Crystal record: Rb2InVF6 (P-1)

The starting structure is that of CsInF3 (Fm-3m), with the In on one of its sites replaced by V, and Cs replaced by Rb.

VASP relaxed the atoms and the lattice in PBE+U, with PBE PAW potentials (F, V_pv, Rb_sv, In_d), a 520 eV cutoff, Gaussian smearing of 0.05 eV, U = 3.25 eV on V d and 4×4×4 k-points along the computed cell's own vectors. r2SCAN was run once at that geometry, with no U, from the same starting spins. The spins are collinear and spin–orbit coupling is left out, so no moment has an orbital part. An atom's moment is the part within a sphere round it, so the atoms' moments needn't add up to the cell's. In a test, such moments on V to Ni lay typically 0.2 to 0.4 μB from measured ordered moments. In a test, a search of spin orders like the one below ended with antiparallel spins for three in four known antiferromagnets, and with parallel ones for seven in eight ferromagnets.

Computing times, on virtual CPUs of a shared Intel Xeon server
Method | k-points | Work | Runs | Total CPU time
PBE+U (VASP) | 4×4×4 | 1 cell of 10 atoms, relaxed | 23 | 17 h
r2SCAN (VASP) | 4×4×4 | 1 cell of 10 atoms, fixed geometry | 1 | 85 min
A total includes any relaxation, mostly from another method's geometry, and further runs for band edges, spin states, other properties or references, whose cells and meshes can differ.

The PBE+U formation energy is against the pure elements, each relaxed by the same method but with no U on V. It includes the fitted corrections of Wang et al. (2021) that the Materials Project uses: −0.462 eV for each F and −1.700 eV for each V. In a test on known compounds, such values lay typically 0.05 eV per atom from measured enthalpies, and over 0.18 in one case of ten. It doesn't show whether the crystal is stable against other compounds.

Property | Method and value
Net spin moment of the 10-atom cell | PBE+U gives 2.00 μB, r2SCAN gives 2.00 μB
Formation energy | PBE+U gives −2.925 eV/atom
Volume | PBE+U gives 19.25 Å³ per atom

In PBE+U the state given has parallel spins, and a gap at the computed k-points. Its spins started with sizes of 3 μB on V. The crystal was first relaxed from a start with parallel spins, and two other patterns of signs were then tried at that geometry. The first state was taken further. The nearest other had antiparallel spins that cancel, and lay within 1 meV per atom of V of it, above or below. So small a difference leaves the true order open. While the symmetry was kept, the lowest of these states had partly filled d levels and no gap. So it was relaxed again with no symmetry, which lets the d orbitals fill otherwise. That lowered it by 94 meV per atom, and gave the structure and values here. The orders weren't compared again. Any distortions of under 0.02 Å were then averaged out. The crystal started in the space group Fm-3m and ended in P-1. That change may belong to this one state at 0 K, and need not be seen in a sample.

The crystal is triclinic (P-1). Its 10-atom cell in extended XYZ format, in Å:
10
Lattice="-0.007 4.529 4.5346 4.5185 0.0164 4.5112 4.6554 4.6424 -0.1204" pbc="T T T"
F 4.324 4.217 1.786
F 7.217 4.652 4.035
F 4.858 4.943 7.119
F 4.473 1.952 4.907
F 4.708 7.208 3.998
F 1.965 4.507 4.871
V 0.001 4.515 4.525
Rb 2.274 2.235 2.278
Rb 6.908 6.924 6.627
In 4.591 4.58 4.453

Spin moments in μB, in the same order of atoms:
PBE+U: 0.00 0.00 0.00 0.00 0.00 0.00 1.90 0.00 0.00 0.00
r2SCAN: 0.00 0.01 0.00 0.01 0.01 0.01 1.86 0.00 0.00 0.00